Relaxed structures: NbOBr3

One point defect at a time was put into NbOBr3: Br vacancy (1-fold site); Nb vacancy. The perfect cell has 40 atoms. Its lattice was held, and the atoms relaxed.

NbOBr3 (P-421m), relaxed in r2SCAN+D3(BJ):
{"group": "P-42_1m", "cell": {"a": 11.64, "c": 3.893}, "sites": [["Br", "4e", 0.1058, 0.3942, 0.7376], ["Br", "8f", 0.1049, 0.8329, 0.7463], ["Nb", "4e", 0.1251, 0.6251, 0.7972], ["O", "4e", 0.1152, 0.6152, 0.2534]]}

A neutral Br vacancy (1-fold site) in NbOBr3 (P-421m), 40-atom cell, spin-polarized, relaxed in r2SCAN+D3(BJ):
39
Lattice="0 0 7.7867 0 -11.6404 0 11.6404 0 0" pbc="T T T"
Nb 4.901 -10.328 0.817
Nb 7.172 -1.4 0.784
Br 7.381 -10.287 0.933
Br 4.558 -7.887 1.044
O 10.296 -7.148 0.985
O 1.34 -4.463 0.989
Br 7.067 -3.852 0.952
Br 9.646 -1.346 0.974
Br 4.501 -1.285 1.058
O 4.353 -10.366 2.874
Br 10.491 -9.684 2.884
Br 1.237 -7.033 2.875
Br 7.772 -7.044 2.904
Br 3.872 -4.604 2.901
Br 10.412 -4.588 2.875
Br 1.21 -1.926 2.901
O 7.088 -1.24 2.905
Nb 10.193 -7.265 3.102
Nb 1.456 -4.347 3.106
Nb 4.291 -10.248 4.669
Nb 7.246 -1.422 4.683
Br 7.038 -3.839 4.847
Br 6.982 -10.363 4.863
Br 4.523 -7.835 4.896
O 10.299 -7.162 4.879
O 1.345 -4.455 4.883
Br 4.531 -1.256 4.915
Br 9.656 -1.185 4.87
Br 1.888 -10.447 4.982
Br 10.464 -9.68 6.812
Br 1.234 -7.037 6.766
Br 7.767 -7.031 6.79
Br 3.874 -4.61 6.811
Br 10.412 -4.582 6.763
Br 1.215 -1.931 6.813
O 7.069 -1.25 6.78
O 4.511 -10.386 6.87
Nb 10.188 -7.256 6.995
Nb 1.458 -4.353 7

A neutral Br vacancy (1-fold site) in NbOBr3 (P-421m), 40-atom cell, spin-polarized, relaxed in rVV10:
39
Lattice="0 0 7.8233 0 -11.5757 0 11.5757 0 0" pbc="T T T"
Nb 4.855 -10.246 0.834
Nb 7.146 -1.421 0.819
Br 7.358 -10.199 0.944
Br 4.491 -7.775 1.037
O 10.213 -7.136 0.993
O 1.352 -4.407 0.998
Br 7.044 -3.907 0.962
Br 9.658 -1.356 0.98
Br 4.429 -1.3 1.055
O 4.312 -10.281 2.877
Br 10.423 -9.71 2.889
Br 1.261 -7.02 2.892
Br 7.659 -7.033 2.922
Br 3.918 -4.553 2.914
Br 10.322 -4.537 2.893
Br 1.226 -1.834 2.912
O 7.063 -1.258 2.919
Nb 10.116 -7.257 3.093
Nb 1.467 -4.29 3.097
Nb 4.243 -10.163 4.709
Nb 7.228 -1.443 4.735
Br 6.977 -10.276 4.884
Br 4.48 -7.715 4.915
O 10.221 -7.157 4.905
O 1.357 -4.395 4.91
Br 7.021 -3.893 4.872
Br 4.47 -1.275 4.934
Br 9.673 -1.218 4.893
Br 1.807 -10.346 4.994
Br 1.258 -7.025 6.805
Br 7.654 -7.018 6.818
Br 3.921 -4.559 6.846
Br 10.322 -4.529 6.798
O 7.046 -1.268 6.812
O 4.459 -10.302 6.891
Br 10.39 -9.705 6.855
Br 1.233 -1.837 6.855
Nb 10.11 -7.246 7.004
Nb 1.471 -4.295 7.01

A neutral Nb vacancy in NbOBr3 (P-421m), 40-atom cell, spin-polarized, relaxed in r2SCAN+D3(BJ):
39
Lattice="0 0 7.7867 0 -11.6404 0 11.6404 0 0" pbc="T T T"
Br 4.152 -8.96 0.112
Nb 6.809 -1.467 0.894
Br 4.397 -1.134 0.909
Br 2.235 -9.829 1.03
Br 7.486 -10.549 1.099
O 10.377 -7.114 1.082
O 1.228 -4.29 1.126
Br 9.43 -1.025 1.113
Br 7.064 -3.88 1.162
O 4.792 -10.271 2.868
Br 7.849 -7.163 2.935
Br 10.73 -9.654 3.017
Br 1.269 -6.815 3.016
Br 10.273 -4.528 2.988
Br 0.928 -1.722 2.963
O 6.894 -1.277 3.018
Br 3.707 -4.303 3.075
Nb 10.265 -7.272 3.19
Nb 1.2 -4.124 3.233
Nb 4.693 -10.071 4.53
Br 4.239 -1.914 4.506
Br 4.778 -7.604 4.737
Nb 7.036 -1.378 4.801
Br 2.305 -10.465 5.007
O 10.317 -7.111 4.966
O 1.199 -4.211 5.007
Br 7.173 -3.851 4.971
Br 9.489 -1.143 4.954
O 5.2 -0.396 5.146
Br 7.244 -10.211 5.161
Br 1.234 -6.865 6.808
Br 10.604 -9.617 6.867
Br 7.804 -7.05 6.928
Br 10.348 -4.516 6.891
O 6.949 -1.415 6.904
Br 3.775 -4.536 6.97
Br 1.103 -1.777 6.951
Nb 10.233 -7.222 7.091
Nb 1.366 -4.197 7.138

A neutral Nb vacancy in NbOBr3 (P-421m), 40-atom cell, spin-polarized, relaxed in rVV10:
39
Lattice="0 0 7.8233 0 -11.5757 0 11.5757 0 0" pbc="T T T"
Br 4.236 -9.034 0.132
Nb 6.809 -1.461 0.919
Br 4.352 -1.163 0.907
Br 7.269 -10.378 1.046
Br 2.189 -9.773 1.04
O 10.308 -7.08 1.087
O 1.246 -4.237 1.131
Br 9.434 -0.993 1.112
Br 7.029 -3.919 1.178
O 4.683 -10.197 2.91
Br 7.731 -7.15 2.934
Br 0.939 -1.627 2.944
Br 10.664 -9.676 3.004
Br 1.288 -6.796 3.041
Br 10.164 -4.46 3.004
O 6.895 -1.27 3.026
Br 3.74 -4.301 3.083
Nb 10.179 -7.265 3.17
Nb 1.159 -4.064 3.219
Br 4.21 -1.982 4.475
Nb 4.619 -10.03 4.602
Nb 7.027 -1.37 4.846
Br 4.723 -7.52 4.86
O 10.23 -7.096 4.982
O 1.212 -4.136 5.028
Br 7.164 -3.889 4.991
Br 9.52 -1.146 4.986
Br 2.186 -10.364 5.066
Br 7.253 -10.111 5.148
O 5.174 -0.378 5.212
Br 1.269 -6.846 6.82
Br 10.535 -9.623 6.913
Br 10.275 -4.449 6.92
O 6.955 -1.434 6.932
Br 7.7 -7.01 6.971
Br 3.838 -4.509 7.017
Br 1.141 -1.686 6.991
Nb 10.159 -7.191 7.095
Nb 1.4 -4.14 7.146
